Relaxed structures: IrO2

Biaxial strain was applied to IrO2 in the (001) plane. Positive strain is tensile. The atoms and the rest of the lattice relaxed, so that the only stress is the imposed one.

IrO2 (P42/mnm), +0.8% biaxial strain in the (001) plane, relaxed in PBEsol (our DFT code):
{"group": "P4_2/mnm", "cell": {"a": 4.507, "c": 3.137}, "sites": [["Ir", "2a", 0, 0, 0], ["O", "4f", 0.1921, 0.8079, 0.5]]}

IrO2 (P42/mnm), +0.8% biaxial strain in the (001) plane, relaxed in LDA (SIESTA):
{"group": "P4_2/mnm", "cell": {"a": 4.469, "c": 3.125}, "sites": [["Ir", "2a", 0, 0, 0], ["O", "4f", 0.1919, 0.8081, 0.5]]}

IrO2 (P42/mnm), +1.6% biaxial strain in the (001) plane, relaxed in PBEsol (our DFT code):
{"group": "P4_2/mnm", "cell": {"a": 4.543, "c": 3.12}, "sites": [["Ir", "2a", 0, 0, 0], ["O", "4f", 0.193, 0.807, 0.5]]}

IrO2 (P42/mnm), +1.6% biaxial strain in the (001) plane, relaxed in LDA (SIESTA):
{"group": "P4_2/mnm", "cell": {"a": 4.504, "c": 3.108}, "sites": [["Ir", "2a", 0, 0, 0], ["O", "4f", 0.1928, 0.8072, 0.5]]}

IrO2 (P42/mnm), +2.4% biaxial strain in the (001) plane, relaxed in LDA (SIESTA):
{"group": "P4_2/mnm", "cell": {"a": 4.539, "c": 3.092}, "sites": [["Ir", "2a", 0, 0, 0], ["O", "4f", 0.1937, 0.8063, 0.5]]}

IrO2 (P42/mnm), +2.4% biaxial strain in the (001) plane, other dimensions held, relaxed in LDA (SIESTA):
{"group": "P4_2/mnm", "cell": {"a": 4.539, "c": 3.142}, "sites": [["Ir", "2a", 0, 0, 0], ["O", "4f", 0.1923, 0.8077, 0.5]]}
